Relaxed structures: In7GaAs5Sb3

In In7GaAs5Sb3, one As atom in 10 (site 4 of 5) was replaced by S, Ge or Se. All runs used one cell of 32 atoms, in which the atoms and the lattice relaxed.

In7GaAs5Sb3 (Pm), relaxed in r2SCAN (our DFT code):
{"group": "Pm", "cell": {"a": 6.212, "b": 4.396, "c": 17.643, "beta": 90.07}, "sites": [["As", "1a", 0.0052, 0, 0.7635], ["As", "1a", 0.0054, 0, 0.2467], ["As", "1b", 0.47, 0.5, 0.8754], ["As", "1b", 0.5039, 0.5, 0.3653], ["As", "1b", 0.5041, 0.5, 0.1258], ["Ga", "1a", 0.2561, 0, 0.8722], ["In", "1a", 0.2316, 0, 0.6366], ["In", "1a", 0.2613, 0, 0.1268], ["In", "1a", 0.2636, 0, 0.3663], ["In", "1b", 0.7247, 0.5, 0.997], ["In", "1b", 0.7309, 0.5, 0.4917], ["In", "1b", 0.7608, 0.5, 0.7643], ["In", "1b", 0.7639, 0.5, 0.2456], ["Sb", "1a", 0.0052, 0, 0.9942], ["Sb", "1a", 0.0058, 0, 0.4977], ["Sb", "1b", 0.5074, 0.5, 0.6309]]}

In7GaAs5Sb3 (Pm), relaxed in PBEsol (our DFT code):
{"group": "Pm", "cell": {"a": 6.186, "b": 4.379, "c": 17.555, "beta": 90.07}, "sites": [["As", "1a", 0.0048, 0, 0.7635], ["As", "1a", 0.0051, 0, 0.2467], ["As", "1b", 0.4698, 0.5, 0.8754], ["As", "1b", 0.5035, 0.5, 0.3652], ["As", "1b", 0.5037, 0.5, 0.1258], ["Ga", "1a", 0.2571, 0, 0.8722], ["In", "1a", 0.2319, 0, 0.6367], ["In", "1a", 0.2612, 0, 0.1267], ["In", "1a", 0.2635, 0, 0.3664], ["In", "1b", 0.725, 0.5, 0.9969], ["In", "1b", 0.7311, 0.5, 0.4916], ["In", "1b", 0.7609, 0.5, 0.7644], ["In", "1b", 0.764, 0.5, 0.2455], ["Sb", "1a", 0.005, 0, 0.9941], ["Sb", "1a", 0.0059, 0, 0.4979], ["Sb", "1b", 0.5076, 0.5, 0.6308]]}

In7GaAs5Sb3 (Pm), relaxed in SCAN+rVV10 (VASP):
{"group": "Pm", "cell": {"a": 6.172, "b": 4.371, "c": 17.507, "beta": 90.02}, "sites": [["As", "1a", 0.0038, 0, 0.7632], ["As", "1a", 0.0058, 0, 0.2481], ["As", "1b", 0.4694, 0.5, 0.8753], ["As", "1b", 0.5008, 0.5, 0.1262], ["As", "1b", 0.5072, 0.5, 0.365], ["Ga", "1a", 0.2556, 0, 0.872], ["In", "1a", 0.2327, 0, 0.6365], ["In", "1a", 0.2573, 0, 0.1273], ["In", "1a", 0.2686, 0, 0.3669], ["In", "1b", 0.7221, 0.5, 0.9976], ["In", "1b", 0.7337, 0.5, 0.4915], ["In", "1b", 0.7596, 0.5, 0.7635], ["In", "1b", 0.7657, 0.5, 0.2445], ["Sb", "1a", 0.0023, 0, 0.9944], ["Sb", "1a", 0.0077, 0, 0.4978], ["Sb", "1b", 0.5075, 0.5, 0.6302]]}

In7GaAs5Sb3 (Pm), relaxed in HSE06 (our DFT code):
{"group": "Pm", "cell": {"a": 6.211, "b": 4.393, "c": 17.64, "beta": 90.07}, "sites": [["As", "1a", 0.0051, 0, 0.7629], ["As", "1a", 0.0053, 0, 0.2469], ["As", "1b", 0.4717, 0.5, 0.8754], ["As", "1b", 0.5037, 0.5, 0.3657], ["As", "1b", 0.504, 0.5, 0.1258], ["Ga", "1a", 0.2558, 0, 0.8721], ["In", "1a", 0.2323, 0, 0.6362], ["In", "1a", 0.2607, 0, 0.1269], ["In", "1a", 0.2631, 0, 0.3666], ["In", "1b", 0.7251, 0.5, 0.9972], ["In", "1b", 0.7316, 0.5, 0.4919], ["In", "1b", 0.7605, 0.5, 0.7637], ["In", "1b", 0.7631, 0.5, 0.2458], ["Sb", "1a", 0.0052, 0, 0.9944], ["Sb", "1a", 0.0056, 0, 0.4978], ["Sb", "1b", 0.5072, 0.5, 0.6306]]}

S substituting for As (site 4 of 5) in In7GaAs5Sb3 (Pm), 1 in 10, relaxed in r2SCAN (our DFT code):
32
Lattice="-6.173 4.4468 -0.0125 6.173 4.4468 0.0125 -0.0355 -4.4468 -17.5792" pbc="T T T"
In -1.627 0 -15.392
As -3.11 2.222 -15.38
As 3.063 2.225 -15.368
In 4.541 0 -15.334
In 1.444 -2.225 -13.263
As -0.03 0 -13.273
In 1.444 2.225 -13.263
As -0.033 4.447 -13.231
In -1.645 0 -11.177
As -3.109 2.223 -11.159
As 3.064 2.224 -11.146
In -1.638 4.447 -11.124
In -4.531 2.232 -8.947
In 1.642 2.215 -8.935
Sb -0.042 0 -8.849
Sb -0.031 4.447 -8.777
Sb -3.156 2.197 -6.47
Sb 3.017 2.25 -6.457
In -1.435 0 -6.408
In -1.501 4.447 -6.36
As -0.076 0 -4.15
S -0.063 4.447 -4.152
In 1.438 2.191 -4.114
In 1.438 6.703 -4.114
Ga -1.667 4.447 -2.251
As -2.898 2.205 -2.215
As 3.275 2.242 -2.203
Ga 4.52 4.447 -2.222
Sb 0.005 4.447 -0.162
Sb -0.026 0 -0.119
In 1.702 2.208 -0.042
In 1.702 6.685 -0.042

S substituting for As (site 4 of 5) in In7GaAs5Sb3 (Pm), 1 in 10, relaxed in PBEsol (our DFT code):
32
Lattice="-6.1632 4.4112 -0.0158 6.1632 4.4112 0.0158 -0.045 -4.4112 -17.5344" pbc="T T T"
In -1.628 0 -15.348
In 4.524 0 -15.283
As -3.116 2.202 -15.344
As 3.047 2.209 -15.328
In 1.437 -2.208 -13.227
As -0.037 0 -13.24
In 1.437 2.209 -13.227
As -0.044 4.411 -13.194
In -1.644 0 -11.149
As -3.111 2.205 -11.135
As 3.052 2.206 -11.12
In -1.638 4.411 -11.088
In -4.53 2.212 -8.933
In 1.633 2.199 -8.918
Sb -0.051 0 -8.83
Sb -0.046 4.411 -8.747
Sb -3.161 2.174 -6.467
Sb 3.002 2.238 -6.451
In -1.431 0 -6.397
In -1.508 4.411 -6.336
As -0.082 0 -4.143
In 1.44 2.179 -4.114
S -0.07 4.411 -4.14
In 1.44 6.643 -4.114
As -2.904 2.193 -2.212
As 3.259 2.218 -2.196
Ga -1.641 4.411 -2.243
Ga 4.524 4.411 -2.208
Sb 0.01 4.411 -0.152
Sb -0.032 0 -0.109
In 1.702 2.186 -0.037
In 1.702 6.636 -0.037

S substituting for As (site 4 of 5) in In7GaAs5Sb3 (Pm), 1 in 10, relaxed in HSE06 (our DFT code):
32
Lattice="-6.2012 4.4244 -0.0063 6.2012 4.4244 0.0063 -0.0178 -4.4244 -17.6211" pbc="T T T"
In -1.616 0 -15.412
In 4.581 0 -15.368
As -3.115 2.21 -15.408
As 3.086 2.214 -15.401
In 1.468 -2.213 -13.293
As -0.022 0 -13.291
In 1.468 2.213 -13.293
As -0.024 4.424 -13.254
In -1.634 0 -11.192
As -3.114 2.212 -11.181
As 3.087 2.212 -11.175
In -1.629 4.424 -11.146
In -4.539 2.219 -8.969
In 1.662 2.205 -8.963
Sb -0.03 0 -8.867
Sb -0.021 4.424 -8.805
Sb -3.16 2.183 -6.498
Sb 3.042 2.241 -6.492
In -1.429 0 -6.431
In -1.501 4.424 -6.395
As -0.075 0 -4.169
In 1.46 2.188 -4.153
S -0.078 4.424 -4.175
In 1.46 6.661 -4.153
As -2.937 2.194 -2.215
As 3.264 2.231 -2.209
Ga -1.652 4.424 -2.248
Ga 4.565 4.424 -2.225
Sb -0.028 0 -0.101
Sb -0.001 4.424 -0.138
In 1.707 2.2 -0.035
In 1.708 6.649 -0.035

Ge substituting for As (site 4 of 5) in In7GaAs5Sb3 (Pm), 1 in 10, relaxed in r2SCAN (our DFT code):
32
Lattice="-6.2107 4.3844 -0.0008 6.2107 4.3844 0.0008 -0.0022 -4.3844 -17.6746" pbc="T T T"
In 4.597 0 -15.453
In -1.62 0 -15.416
As -3.138 2.194 -15.448
As 3.073 2.19 -15.447
In 1.468 -2.19 -13.33
As -0.04 0 -13.294
In 1.468 2.19 -13.33
As -0.034 4.384 -13.329
In -1.634 0 -11.178
As -3.135 2.192 -11.212
As 3.076 2.192 -11.211
In -1.635 4.384 -11.223
In -4.535 2.189 -8.973
In 1.676 2.195 -8.972
Sb -0.043 0 -8.851
Sb -0.05 4.384 -8.9
Sb -3.154 2.223 -6.522
Sb 3.056 2.161 -6.521
In -1.463 0 -6.401
In -1.37 4.384 -6.411
As -0.017 0 -4.185
In 1.456 2.229 -4.169
Ge -0.035 4.384 -4.178
In 1.456 6.54 -4.169
Ga -1.57 4.384 -2.293
Ga 4.612 4.384 -2.285
As -2.927 2.196 -2.205
As 3.284 2.189 -2.204
Sb -0.034 0 -0.121
In 1.727 2.207 -0.062
Sb -0.063 4.384 -0.087
In 1.727 6.562 -0.062

Ge substituting for As (site 4 of 5) in In7GaAs5Sb3 (Pm), 1 in 10, relaxed in PBEsol (our DFT code):
32
Lattice="-6.182 4.3695 -0.0005 6.182 4.3695 0.0005 -0.0012 -4.3695 -17.6006" pbc="T T T"
In -1.612 0 -15.351
In 4.577 0 -15.393
As -3.121 2.187 -15.384
As 3.061 2.182 -15.384
In 1.462 -2.182 -13.275
In 1.462 2.182 -13.275
As -0.032 4.369 -13.275
As -0.038 0 -13.236
As -3.118 2.185 -11.164
As 3.064 2.185 -11.163
In -1.627 4.369 -11.178
In -1.624 0 -11.127
In -4.513 2.183 -8.935
In 1.669 2.187 -8.935
Sb -0.049 4.369 -8.863
Sb -0.043 0 -8.808
Sb 3.043 2.15 -6.493
Sb -3.139 2.22 -6.494
In -1.459 0 -6.372
In -1.357 4.369 -6.387
As -0.014 0 -4.169
In 1.452 2.217 -4.152
Ge -0.029 4.369 -4.159
In 1.452 6.522 -4.152
Ga -1.572 4.369 -2.282
Ga 4.582 4.369 -2.278
As -2.913 2.189 -2.196
As 3.269 2.18 -2.195
Sb -0.034 0 -0.125
In 1.716 2.2 -0.06
Sb -0.064 4.369 -0.087
In 1.716 6.539 -0.06

Ge substituting for As (site 4 of 5) in In7GaAs5Sb3 (Pm), 1 in 10, relaxed in SCAN+rVV10 (VASP):
32
Lattice="-6.1637 4.3604 0.0021 6.1637 4.3604 -0.0021 0.0062 -4.3604 -17.5663" pbc="T T T"
In 4.591 0 -15.366
As -3.093 2.183 -15.357
As 3.071 2.177 -15.359
In -1.582 0 -15.307
In 1.454 -2.176 -13.271
In 1.454 2.176 -13.271
As -0.038 0 -13.184
As -0.028 4.36 -13.242
As -3.117 2.18 -11.152
As 3.047 2.181 -11.154
In -1.63 4.36 -11.153
In -1.631 0 -11.078
In -4.51 2.174 -8.93
In 1.654 2.187 -8.932
Sb -0.037 0 -8.787
Sb -0.065 4.36 -8.831
Sb 3.03 2.145 -6.492
Sb -3.133 2.216 -6.49
In -1.457 0 -6.374
In -1.358 4.36 -6.345
As -0.02 0 -4.166
In 1.446 2.204 -4.15
In 1.446 6.516 -4.15
Ge -0.016 4.36 -4.132
Ga -1.56 4.36 -2.262
Ga 4.578 4.36 -2.267
As -2.899 2.186 -2.196
As 3.265 2.175 -2.198
Sb -0.017 0 -0.123
In 1.726 2.193 -0.068
Sb -0.048 4.36 -0.074
In 1.726 6.527 -0.068

Ge substituting for As (site 4 of 5) in In7GaAs5Sb3 (Pm), 1 in 10, relaxed in HSE06 (our DFT code):
32
Lattice="-6.2339 4.3591 -0.0025 6.2339 4.3591 0.0025 -0.007 -4.3591 -17.694" pbc="T T T"
In 4.613 0 -15.469
As -3.156 2.181 -15.467
As 3.078 2.178 -15.465
In -1.624 0 -15.432
In 1.475 -2.178 -13.347
As -0.045 0 -13.308
In 1.475 2.178 -13.347
As -0.043 4.359 -13.346
In -1.64 0 -11.195
As -3.154 2.179 -11.228
As 3.08 2.18 -11.225
In -1.642 4.359 -11.239
In -4.55 2.173 -8.989
In 1.684 2.186 -8.987
Sb -0.051 0 -8.868
Sb -0.063 4.359 -8.917
Sb 3.053 2.148 -6.537
Sb -3.18 2.211 -6.539
In -1.452 0 -6.416
In -1.362 4.359 -6.421
As -0.024 0 -4.195
In 1.476 2.216 -4.168
Ge -0.043 4.359 -4.186
In 1.476 6.502 -4.168
Ga -1.575 4.359 -2.284
Ga 4.63 4.359 -2.277
As -2.948 2.185 -2.198
As 3.286 2.174 -2.196
Sb -0.037 0 -0.116
In 1.73 2.195 -0.053
Sb -0.065 4.359 -0.079
In 1.73 6.523 -0.053

Se substituting for As (site 4 of 5) in In7GaAs5Sb3 (Pm), 1 in 10, relaxed in r2SCAN (our DFT code) (doubtful):
32
Lattice="-6.2073 4.4374 -0.0115 6.2073 4.4374 0.0115 -0.0325 -4.4374 -17.6834" pbc="T T T"
As -3.138 2.217 -15.462
As 3.069 2.221 -15.451
In -1.644 0 -15.442
In 4.559 0 -15.426
In 1.45 -2.221 -13.34
As -0.037 0 -13.332
In 1.45 2.221 -13.34
As -0.041 4.437 -13.328
In -1.654 0 -11.235
As -3.131 2.218 -11.235
As 3.076 2.22 -11.223
In -1.651 4.437 -11.224
In -4.556 2.227 -9.019
In 1.651 2.211 -9.008
Sb -0.044 0 -8.905
Sb -0.032 4.437 -8.89
In -1.427 0 -6.452
Sb -3.168 2.185 -6.541
Sb 3.039 2.252 -6.53
In -1.522 4.437 -6.497
As -0.082 0 -4.176
In 1.519 2.127 -4.152
In -4.688 2.31 -4.163
Se -0.055 4.437 -4.178
As -2.923 2.202 -2.195
As 3.285 2.235 -2.184
Ga -1.694 4.437 -2.165
Ga 4.568 4.437 -2.221
Sb -0.033 0 -0.105
Sb -0.005 4.437 -0.101
In 1.701 2.205 -0.023
In 1.701 6.669 -0.023

Se substituting for As (site 4 of 5) in In7GaAs5Sb3 (Pm), 1 in 10, relaxed in PBEsol (our DFT code):
32
Lattice="-6.1853 4.4111 -0.0121 6.1853 4.4111 0.0121 -0.0342 -4.4111 -17.6135" pbc="T T T"
In -1.641 0 -15.382
In 4.539 0 -15.358
As -3.13 2.203 -15.403
As 3.055 2.208 -15.391
In 1.443 -2.207 -13.287
As -0.038 0 -13.282
In 1.443 2.207 -13.287
As -0.042 4.411 -13.272
In -1.646 0 -11.191
As -3.12 2.205 -11.193
As 3.066 2.206 -11.181
In -1.642 4.411 -11.172
In -4.541 2.215 -8.988
In 1.644 2.196 -8.976
Sb -0.048 0 -8.868
Sb -0.034 4.411 -8.848
Sb -3.161 2.168 -6.523
Sb 3.024 2.243 -6.511
In -1.52 4.411 -6.466
In -1.419 0 -6.426
As -0.083 0 -4.157
In -4.671 2.293 -4.154
Se -0.053 4.411 -4.163
In 1.515 2.118 -4.142
As -2.916 2.19 -2.187
As 3.269 2.221 -2.174
Ga -1.678 4.411 -2.162
Ga 4.556 4.411 -2.206
Sb -0.005 4.411 -0.098
Sb 6.15 4.411 -0.083
In 1.695 2.191 -0.023
In 1.695 6.631 -0.023

Se substituting for As (site 4 of 5) in In7GaAs5Sb3 (Pm), 1 in 10, relaxed in HSE06 (our DFT code):
32
Lattice="-6.2176 4.4307 -0.0034 6.2176 4.4307 0.0034 -0.0096 -4.4307 -17.6849" pbc="T T T"
As -3.125 2.214 -15.455
As 3.092 2.216 -15.451
In -1.625 0 -15.44
In 4.591 0 -15.429
In 1.471 -2.216 -13.341
As -0.022 0 -13.325
In 1.471 2.216 -13.341
As -0.024 4.431 -13.318
In -1.638 0 -11.227
As -3.122 2.215 -11.226
As 3.095 2.215 -11.223
In -1.636 4.431 -11.218
In -4.551 2.224 -9.013
In 1.667 2.207 -9.009
Sb -0.028 0 -8.901
Sb -0.013 4.431 -8.893
In -1.419 0 -6.457
Sb -3.158 2.183 -6.543
Sb 3.059 2.248 -6.54
In -1.514 4.431 -6.513
As -0.073 0 -4.183
In 1.528 2.131 -4.171
In -4.69 2.3 -4.175
Se -0.056 4.431 -4.194
As -2.942 2.196 -2.189
As 3.276 2.234 -2.185
Ga -1.693 4.431 -2.169
Ga 4.588 4.431 -2.226
Sb -0.031 0 -0.093
Sb -0.012 4.431 -0.095
In 1.7 2.206 -0.021
In 1.7 6.656 -0.021
